Relaxed structures: Zn4GeSi3N8

In Zn4GeSi3N8, one Zn atom in 8 (site 3 of 3) was replaced by B, Mg or Al. All runs used one cell of 32 atoms, in which the atoms and the lattice relaxed.

B substituting for Zn (site 3 of 3) in Zn4GeSi3N8 (P-4), 1 in 8, relaxed in r2SCAN (VASP):
{"group": "I-4", "cell": {"a": 6.254, "c": 16.658}, "sites": [["B", "2d", 0, 0.5, 0.75], ["Ge", "4e", 0, 0, 0.2477], ["N", "8g", 0.0252, 0.7699, 0.3168], ["N", "8g", 0.026, 0.715, 0.8064], ["N", "8g", 0.0261, 0.2796, 0.5578], ["N", "8g", 0.0308, 0.2695, 0.0665], ["Si", "4f", 0, 0.5, 0.0054], ["Si", "8g", 0.2364, 0.2538, 0.6251], ["Zn", "2a", 0, 0, 0], ["Zn", "2b", 0, 0, 0.5], ["Zn", "2c", 0, 0.5, 0.25], ["Zn", "8g", 0.2448, 0.254, 0.8753]]}

B substituting for Zn (site 3 of 3) in Zn4GeSi3N8 (P-4), 1 in 8, relaxed in LDA (VASP):
{"group": "I-4", "cell": {"a": 6.186, "c": 16.611}, "sites": [["B", "2d", 0, 0.5, 0.75], ["Ge", "4e", 0, 0, 0.2474], ["N", "8g", 0.0232, 0.7683, 0.3164], ["N", "8g", 0.0239, 0.2779, 0.558], ["N", "8g", 0.0241, 0.7139, 0.806], ["N", "8g", 0.0285, 0.2673, 0.0667], ["Si", "4f", 0, 0.5, 0.0055], ["Si", "8g", 0.2367, 0.2542, 0.6255], ["Zn", "2a", 0, 0, 0], ["Zn", "2b", 0, 0, 0.5], ["Zn", "2c", 0, 0.5, 0.25], ["Zn", "8g", 0.2447, 0.254, 0.875]]}

Mg substituting for Zn (site 3 of 3) in Zn4GeSi3N8 (P-4), 1 in 8, relaxed in r2SCAN (VASP):
{"group": "I-4", "cell": {"a": 6.338, "c": 16.81}, "sites": [["Ge", "4e", 0, 0, 0.2496], ["Mg", "2d", 0, 0.5, 0.75], ["N", "8g", 0.0272, 0.7676, 0.3164], ["N", "8g", 0.0283, 0.2782, 0.0607], ["N", "8g", 0.0284, 0.7688, 0.8168], ["N", "8g", 0.029, 0.2775, 0.5613], ["Si", "4f", 0, 0.5, 0.5004], ["Si", "8g", 0.2487, 0.2502, 0.1223], ["Zn", "2a", 0, 0, 0], ["Zn", "2b", 0, 0, 0.5], ["Zn", "2c", 0, 0.5, 0.25], ["Zn", "8g", 0.2491, 0.75, 0.1221]]}

Mg substituting for Zn (site 3 of 3) in Zn4GeSi3N8 (P-4), 1 in 8, relaxed in LDA (VASP):
{"group": "I-4", "cell": {"a": 6.266, "c": 16.799}, "sites": [["Ge", "4e", 0, 0, 0.2496], ["Mg", "2d", 0, 0.5, 0.75], ["N", "8g", 0.025, 0.7658, 0.3162], ["N", "8g", 0.0259, 0.2762, 0.0607], ["N", "8g", 0.0263, 0.7683, 0.817], ["N", "8g", 0.0269, 0.2752, 0.5615], ["Si", "4f", 0, 0.5, 0.5006], ["Si", "8g", 0.2483, 0.2505, 0.1224], ["Zn", "2a", 0, 0, 0], ["Zn", "2b", 0, 0, 0.5], ["Zn", "2c", 0, 0.5, 0.25], ["Zn", "8g", 0.2493, 0.7501, 0.1221]]}

Al substituting for Zn (site 3 of 3) in Zn4GeSi3N8 (P-4), 1 in 8, relaxed in r2SCAN (VASP):
{"group": "I-4", "cell": {"a": 6.328, "c": 16.834}, "sites": [["Al", "2d", 0, 0.5, 0.75], ["Ge", "4e", 0, 0, 0.2507], ["N", "8g", 0.0268, 0.7678, 0.317], ["N", "8g", 0.0285, 0.2789, 0.5598], ["N", "8g", 0.029, 0.7521, 0.8127], ["N", "8g", 0.029, 0.2751, 0.0626], ["Si", "4f", 0, 0.5, 0.0017], ["Si", "8g", 0.2465, 0.2493, 0.6223], ["Zn", "2a", 0, 0, 0], ["Zn", "2b", 0, 0, 0.5], ["Zn", "2c", 0, 0.5, 0.25], ["Zn", "8g", 0.249, 0.7506, 0.6218]]}

Al substituting for Zn (site 3 of 3) in Zn4GeSi3N8 (P-4), 1 in 8, relaxed in LDA (VASP):
{"group": "I-4", "cell": {"a": 6.259, "c": 16.767}, "sites": [["Al", "2d", 0, 0.5, 0.75], ["Ge", "4e", 0, 0, 0.2507], ["N", "8g", 0.0245, 0.7659, 0.3166], ["N", "8g", 0.0261, 0.2766, 0.5601], ["N", "8g", 0.0262, 0.273, 0.0627], ["N", "8g", 0.0268, 0.7526, 0.8128], ["Si", "4f", 0, 0.5, 0.0016], ["Si", "8g", 0.2471, 0.2491, 0.6225], ["Zn", "2a", 0, 0, 0], ["Zn", "2b", 0, 0, 0.5], ["Zn", "2c", 0, 0.5, 0.25], ["Zn", "8g", 0.2488, 0.7502, 0.6221]]}
